Ti5VSn2O2 (Amm2)

Ti5VSn2O2 was derived from Ti3SnO (Cmcm) by replacing 16.7% of the Ti by V in an ordered pattern.

How was it computed?
r2SCAN: meta-GGA DFT (VASP), gave the structure
PBEsol: plane-wave DFT (GPAW), relaxed for itself
PET-OMat-S: machine-learned potential, relaxed for itself
optPBE-vdW: plane-wave DFT (VASP), at the r2SCAN geometry

Computing times, on virtual CPUs of a shared Intel Xeon server
Method | k-points | One run
r2SCAN (VASP) | 10×10×4 | not given
r2SCAN (GPAW) | 10×10×4 | 26 min on 8 CPUs
PBEsol (GPAW) | 10×10×4 | 7.2 min on 8 CPUs
optPBE-vdW (VASP) | 10×10×4 | not given
PET-OMat-S | n/a | under 1 s on 1 CPU
PBEsol+DMFT (w2dynamics) | 12×12×4 | not given
One run is the wall time to compute the 10-atom cell from scratch, at fixed geometry with those k-points, plus any analysis of its bands, orbitals and charges, which differs between methods. DMFT's k-points and times are for primitive cells, which can have fewer atoms, and one run covers its bands and all the iterations of its loop.

optPBE-vdW is a nonlocal van der Waals functional whose exchange was fitted to molecular dimers. The density of states is a broadened average over interpolated bands, and can be 20% or more from the value at the Fermi level itself.

Where are the atoms?
The crystal is orthorhombic (Amm2). Its primitive cell in POSCAR format:
Ti5VSn2O2
1.0
1.5639 -5.7709 0
1.5639 5.7709 0
0 0 8.158
O V Ti Sn
2 1 5 2
Direct
0.0001 0.9999 0.0015
0.0001 0.9999 0.4985
0.9682 0.0318 0.25
0.0311 0.9689 0.75
0.6151 0.3849 0.0564
0.3829 0.6171 0.9597
0.3829 0.6171 0.5403
0.6151 0.3849 0.4436
0.2656 0.7344 0.25
0.7389 0.2611 0.75

What does the calculation predict?
Property | Method and value
Formation energy (eV/atom) | r2SCAN gives −1.233, PBEsol gives −1.236
Volume per atom (Å³) | r2SCAN gives 14.73, PBEsol gives 14.39, PET-OMat-S gives 15.09
Bulk modulus (GPa) | PET-OMat-S gives 123
Density of states within 0.4 eV of E_F (states/eV per atom) | r2SCAN gives 0.71, PBEsol gives 0.76, optPBE-vdW gives 0.79

It has no band gap in r2SCAN, and the states at the Fermi level are mainly Ti d and V d. Dynamical mean-field theory (PBEsol+DMFT in w2dynamics; U = 4.6 eV and J = 0.57 eV on Ti d; U = 5.8 eV and J = 0.64 eV on V d; a static U of 8 eV on O p) describes the paramagnet at 600 K. Such results depend on U and J, and some true Mott insulators stay metals. The paramagnet is a Fermi liquid. It has a mass enhancement of 1.4 and no large unscreened d moment.

What is known of its stability?
At 0 K, PET-OMat-S finds it unstable, with imaginary vibration in a supercell of 80 atoms (down to 209i cm⁻¹).